Computed properties of In6S2Te7 (C2/m)

This crystal was derived from Sb6S2Te7 (C2/m; itself made from Sb2Te3 by substitution) by replacing Sb by Bi, then replacing Bi by In.

The geometry is from r2SCAN (VASP, 450 eV cutoff) under symmetry constraints. Values from PBEsol (VASP) and the machine-learned potential PET-MAD-S 1.6 follow a separate relaxation.

Computing times, on virtual CPUs of a shared Intel Xeon server
Method | k-points | One run
r2SCAN (VASP) | 7×7×7 | not given
r2SCAN (GPAW) | 7×7×7 | 40 min on 8 CPUs
PBEsol (VASP) | 7×7×7 | not given
HSE06 (VASP) | 4×4×4 | not given
PET-MAD-S 1.6 | n/a | under 1 s on 1 CPU
One run is the wall time to compute the 15-atom cell from scratch, at fixed geometry with those k-points, plus any analysis of its bands, orbitals and charges, which differs between methods.

A machine-learned potential finds that this structure, once disturbed, distorts and gains at least 14 meV per atom. The formation energy's elemental references include the S8 molecule. The density of states is a broadened average over interpolated bands, and can be 20% or more from the value at the Fermi level itself.

data_In6S2Te7
_symmetry_space_group_name_H-M 'C2/m'
_symmetry_Int_Tables_number 12
_cell_length_a 20.415
_cell_length_b 4.162
_cell_length_c 14.035
_cell_angle_alpha 90
_cell_angle_beta 129.56
_cell_angle_gamma 90
loop_
_atom_site_label
_atom_site_fract_x
_atom_site_fract_y
_atom_site_fract_z
S1 0.0378 0 0.2514
In1 0.5308 0 0.3579
In2 0.195 0 0.698
In3 0.8845 0 0.0571
Te1 0.2918 0 0.4299
Te2 0.3411 0 0.1705
Te3 0 0 0.5
Te4 0.6246 0 0.0908

Property | Method and value
Formation energy (eV/atom) | r2SCAN gives −0.428, PBEsol gives −0.289, PET-MAD-S 1.6 gives −0.458
Volume per atom (Å³) | r2SCAN gives 30.64, PBEsol gives 28.19, PET-MAD-S 1.6 gives 30.22
Density of states within 0.4 eV of E_F (states/eV per atom) | r2SCAN gives 0.32, PBEsol gives 0.33

It has no band gap in r2SCAN, and the states at the Fermi level are mainly Te p.

At 0 K, PET-MAD-S 1.6 finds it unstable, with imaginary vibration at the zone centre (down to 46i cm⁻¹).